Relaxed structures: FePtNi2

In FePtNi2, every Fe atom was replaced by Mn or Pd. Each began in the structure of FePtNi2, and the atoms and the lattice relaxed within its symmetry.

PdPtNi2 (Cmmm), held on the lattice of FePtNi2, spin-polarized, relaxed in PBEsol (VASP):
{"group": "Cmmm", "cell": {"a": 5.122, "b": 7.164, "c": 2.616}, "sites": [["Ni", "4f", 0.25, 0.25, 0.5], ["Pd", "2b", 0, 0.5, 0], ["Pt", "2a", 0, 0, 0]]}
